Monoclinic In6PAs4Sb from first principles

The starting structure is that of InAs (F-43m), with 1/6 of the As replaced by Sb and 1/6 of the As replaced by P in one ordered arrangement.

How was it computed?
The geometry is from r2SCAN (VASP, 450 eV cutoff) under symmetry constraints. Values from PBE (VASP) and the machine-learned potential PET-OMAD-S+D3(BJ) follow a separate relaxation.

Computing times, on virtual CPUs of a shared server
Method | k-points | One run
r2SCAN (VASP) | 4×6×3 | not given
r2SCAN (GPAW) | 4×6×3 | 16 min on 8 CPUs
PBE (VASP) | 4×6×3 | not given
PET-OMAD-S+D3(BJ) | n/a | under 1 s on 1 CPU
One run is the wall time to compute the 12-atom cell from scratch, at fixed geometry with those k-points, plus any analysis of its bands, orbitals and charges, which differs between methods.

The formation energy's elemental references include orthorhombic P.

What does the calculation predict?
Method | Formation energy (eV/atom) | Volume per atom (Å³) | Bulk modulus (GPa)
r2SCAN | −0.345 | 29.10 | n/a
PBE | −0.203 | 30.17 | n/a
PET-OMAD-S+D3(BJ) | −0.094 | 27.82 | 57

It has no band gap in r2SCAN. The tight-binding model GFN1-xTB has no result, as it failed a test of convergence.

What is known of its stability?
At 0 K, PET-OMAD-S+D3(BJ) finds no imaginary vibration in a supercell of 24 atoms.

Where are the atoms?
The crystal is monoclinic (Pm). Its primitive cell in fractional coordinates:
a, b, c = 7.535, 4.348, 10.658 Å; α, β, γ = 90°, 90.05°, 90°
P 0.3361 0 0.6659
As 0.6622 0 0.3332
As 0.4973 0.5 0.9969
As 0.8318 0.5 0.6597
As 0.1719 0.5 0.3425
In 0.3448 0 0.9065
In 0.6586 0 0.5816
In 0.0007 0 0.2659
In 0.8199 0.5 0.907
In 0.1753 0.5 0.5911
In 0.4994 0.5 0.2471
Sb 0.002 0 0.0026